Computed properties of CoRuNi2Si2 (Pmn21)

CoRuNi2Si2 was built from CoNiSi (Pnma) by replacing 50% of the Co by Ru in an ordered pattern.

How was it computed?
We optimised the atoms and lattice with plane-wave r2SCAN in our DFT code, keeping the symmetry. For comparison we relaxed it with the hybrid HSE06 (our DFT code) and PBEsol (our DFT code).

Computing times, on virtual CPUs of a shared AMD EPYC server
Method | k-points | One run
r2SCAN (our DFT code) | 6×8×4 | 3.1 min on 2 CPUs
PBEsol (our DFT code) | 6×8×4 | 1.9 min on 2 CPUs
r2SCAN (our DFT code, second run) | 6×8×4 | 2.6 min on 2 CPUs
HSE06 (our DFT code) | 6×8×4 | 4.2 min on 16 CPUs
One run is the wall time to compute the 12-atom cell from scratch, at fixed geometry with those k-points, plus any analysis of its bands, orbitals and charges, which differs between methods.

r2SCAN tends to overstate a metal's moments. HSE06 tends to make a metal's bands too wide and its moments too large, so a GGA is often nearer to measurement. The spins were started parallel, and another order may lie lower.

What does the calculation predict?
Method | Formation energy (eV/atom) | Spin moment per atom (μB) | Volume per atom (Å³) | Bulk modulus (GPa)
r2SCAN | −0.474 | 0.31 | 11.47 | 213
HSE06 | −0.589 | 0.27 | 11.62 | n/a
PBEsol | −0.547 | 0.12 | 11.22 | 227

It has no band gap in r2SCAN, and the states at the Fermi level are mainly Co d, Ni d and Ru d. It has none in HSE06 either. r2SCAN-L in the program VASP has no result, as it failed a test of convergence.

What is known of its stability?
At 0 K, PBEsol finds no imaginary vibration at the zone centre. Its r2SCAN energy of mixing from CoNiSi and RuNiSi in the Pnma structure is −13 meV/atom.

Where are the atoms?
The crystal is orthorhombic (Pmn21). Its primitive cell in extended XYZ format, in Å:
12
Lattice="5.3745 0 0 0 3.6827 0 0 0 6.9525" pbc="T T T"
Si 3.974 0.921 2.637
Si 1.4 2.762 4.313
Si 4.088 2.762 6.113
Si 1.288 0.921 0.836
Ru 2.887 0.921 4.807
Ru 5.174 2.762 1.331
Co 2.494 2.762 2.13
Co 0.193 0.921 5.606
Ni 3.493 0.921 0.424
Ni 1.844 2.762 6.547
Ni 4.568 2.762 3.9
Ni 0.843 0.921 3.071